Computed properties of Pb4Ge2SeTe5 (P3m1)

Pb4Ge2SeTe5 was modelled from Pb4Sn2SeTe5 (P3m1; itself made from PbTe by substitution) by replacing Sn by Ge.

Method
We optimised the atoms and lattice with plane-wave PBEsol in our DFT code, keeping the symmetry. We then ran the hybrid HSE06 (VASP) and TASK (VASP) on the result. For comparison we relaxed it with the machine-learned potential PET-OMat-S.

Computing times, on virtual CPUs of a shared AMD EPYC server
Method | k-points | One run
PBEsol (our DFT code) | 8×8×2 | 1.7 min on 1 CPU
TASK (VASP) | 8×8×2 | not given
r2SCAN (VASP) | 8×8×2 | not given
HSE06 (VASP) | 4×4×1 | not given
PET-OMat-S | n/a | under 1 s on 1 CPU
One run is the wall time to compute the 12-atom cell from scratch, at fixed geometry with those k-points, plus any analysis of its bands, orbitals and charges, which differs between methods.

Spin-orbit coupling is left out of the properties listed below, though the crystal holds Pb and Te. TASK is a meta-GGA for band gaps, whose exchange depends strongly on the kinetic energy density, with LDA correlation.

Structure
The crystal is trigonal (P3m1). Its primitive cell in POSCAR format:
Pb4Ge2SeTe5
1.0
4.371 0 0
-2.1855 3.7854 0
0 0 21.72
Se Ge Te Pb
1 2 5 4
Direct
0.3333 0.6667 0.1541
0.6667 0.3333 0.0853
0 0 0.7548
0 0 0.0149
0.6667 0.3333 0.3233
0 0 0.5035
0.3333 0.6667 0.6848
0.6667 0.3333 0.8318
0 0 0.229
0.3333 0.6667 0.4094
0.6667 0.3333 0.5896
0.3333 0.6667 0.9194

Properties
Property | Method and value
Band gap (eV) | PBEsol gives 0.48, HSE06 gives 0.83, TASK gives 1.08
Formation energy (eV/atom) | PBEsol gives −0.283, PET-OMat-S gives −0.308
Volume per atom (Å³) | PBEsol gives 29.95, PET-OMat-S gives 32.25
Harmonic-mean electron mass (m_e) | PBEsol gives 0.124, TASK gives 0.513
Harmonic-mean hole mass (m_e) | TASK gives 0.14

In PBEsol the gap is nearly direct.

Stability
At 0 K, PET-OMat-S finds it unstable against strain.